Relaxed structures: MnNi3Co

In MnNi3Co, every Co atom was replaced by Pd or Pt. Each began in the structure of MnNi3Co, and the atoms and the lattice relaxed within its symmetry.

MnNi3Co (I4mm), spin-polarized, unstable to distortion according to a learned potential, relaxed in PBEsol:
{"group": "I4mm", "cell": {"a": 2.91, "c": 12.945}, "sites": [["Co", "2a", 0, 0, 0.3947], ["Mn", "2a", 0, 0, 0.6015], ["Ni", "2a", 0, 0, 0.2033], ["Ni", "2a", 0, 0, 0.8043], ["Ni", "2a", 0, 0, 0.9963]]}

MnNi3Pd (I4mm), spin-polarized, unstable to distortion according to a learned potential, relaxed in r2SCAN (doubtful):
{"group": "I4mm", "cell": {"a": 2.983, "c": 13.761}, "sites": [["Mn", "2a", 0, 0, 0.6033], ["Ni", "2a", 0, 0, 0.0065], ["Ni", "2a", 0, 0, 0.205], ["Ni", "2a", 0, 0, 0.7901], ["Pd", "2a", 0, 0, 0.3951]]}

MnNi3Pt (I4mm), spin-polarized, not the ground state, unstable to distortion according to a learned potential, relaxed in r2SCAN (doubtful):
{"group": "I4mm", "cell": {"a": 3.014, "c": 13.61}, "sites": [["Mn", "2a", 0, 0, 0.6037], ["Ni", "2a", 0, 0, 0.0046], ["Ni", "2a", 0, 0, 0.2042], ["Ni", "2a", 0, 0, 0.7927], ["Pt", "2a", 0, 0, 0.3948]]}

MnNi3Pt (I4mm), held on the lattice of MnNi3Co, spin-polarized, relaxed in PBEsol:
{"group": "I4mm", "cell": {"a": 2.91, "c": 12.945}, "sites": [["Mn", "2a", 0, 0, 0.6028], ["Ni", "2a", 0, 0, 0.0129], ["Ni", "2a", 0, 0, 0.1962], ["Ni", "2a", 0, 0, 0.7888], ["Pt", "2a", 0, 0, 0.3994]]}

MnNi3Pt (I4mm), held on the lattice of MnNi3Co, spin-polarized, relaxed in r2SCAN (doubtful):
{"group": "I4mm", "cell": {"a": 2.931, "c": 13.271}, "sites": [["Mn", "2a", 0, 0, 0.6036], ["Ni", "2a", 0, 0, 0.0073], ["Ni", "2a", 0, 0, 0.2029], ["Ni", "2a", 0, 0, 0.7905], ["Pt", "2a", 0, 0, 0.3957]]}
